Relaxed structures: NbMn2

Films of NbMn2 with (10-10) faces were cut to different thicknesses. Each has the bulk's composition, and bare surfaces. The in-plane lattice was held at the bulk's, and all atoms relaxed.

NbMn2 (P63/mmc), relaxed in PBEsol:
{"group": "P6_3/mmc", "cell": {"a": 4.754, "c": 7.792}, "sites": [["Mn", "2a", 0, 0, 0], ["Mn", "6h", 0.1713, 0.3426, 0.75], ["Nb", "4f", "1/3", "2/3", 0.062]]}

The (10-10) surface of NbMn2 (P63/mmc), 4.1 Å film, spin-polarized, relaxed in PBEsol:
12
Lattice="4.754 0 0 0 7.7919 0 0 0 15.8208" pbc="T T F"
Mn 2.377 1.948 6.442
Nb 0 0.366 6.677
Nb 0 3.53 6.677
Mn 1.23 5.844 7.242
Mn 3.524 5.844 7.242
Mn 2.377 0 7.91
Mn 2.377 3.896 7.91
Mn 1.23 1.948 8.579
Mn 3.524 1.948 8.579
Nb 0 4.262 9.144
Nb 0 7.426 9.144
Mn 2.377 5.844 9.378

The (10-10) surface of NbMn2 (P63/mmc), 8.2 Å film, relaxed in PBEsol:
24
Lattice="4.754 0 0 0 7.7919 0 0 0 19.9378" pbc="T T F"
Nb 0 0.469 6.648
Nb 0 3.427 6.648
Mn 2.377 1.948 6.723
Mn 1.072 5.844 7.265
Mn 3.682 5.844 7.265
Mn 2.377 3.931 7.756
Mn 2.377 7.757 7.756
Mn 1.137 1.948 8.624
Mn 3.617 1.948 8.624
Nb 0 4.386 9.333
Mn 2.377 5.844 9.28
Nb 0 7.301 9.333
Nb 2.377 0.49 10.604
Nb 2.377 3.406 10.604
Mn 0 1.948 10.658
Mn 1.24 5.844 11.314
Mn 3.514 5.844 11.314
Mn 0 0.035 12.181
Mn 0 3.861 12.181
Mn 1.305 1.948 12.673
Mn 3.449 1.948 12.673
Mn 0 5.844 13.214
Nb 2.377 4.365 13.289
Nb 2.377 7.323 13.289

The (10-10) surface of NbMn2 (P63/mmc), 12.4 Å film, relaxed in PBEsol:
36
Lattice="4.754 0 0 0 7.7919 0 0 0 24.0547" pbc="T T F"
Nb 0 0.431 6.668
Mn 2.377 1.948 6.732
Nb 0 3.464 6.668
Mn 1.157 5.844 7.226
Mn 3.597 5.844 7.226
Mn 2.377 3.929 7.779
Mn 2.377 7.759 7.779
Mn 1.144 1.948 8.641
Mn 3.61 1.948 8.641
Nb 0 4.388 9.3
Mn 2.377 5.844 9.336
Nb 0 7.3 9.3
Nb 2.377 0.495 10.633
Nb 2.377 3.401 10.633
Mn 0 1.948 10.672
Mn 1.237 5.844 11.326
Mn 3.517 5.844 11.326
Mn 0 0 12.027
Mn 0 3.896 12.027
Mn 1.237 1.948 12.728
Mn 3.517 1.948 12.728
Nb 2.377 4.391 13.421
Mn 0 5.844 13.382
Nb 2.377 7.297 13.421
Mn 2.377 1.948 14.719
Nb 0 0.492 14.755
Nb 0 3.404 14.755
Mn 1.144 5.844 15.413
Mn 3.61 5.844 15.413
Mn 2.377 0.033 16.276
Mn 2.377 3.863 16.276
Mn 1.157 1.948 16.828
Mn 3.597 1.948 16.828
Mn 2.377 5.844 17.323
Nb 0 4.327 17.387
Nb 0 7.36 17.387
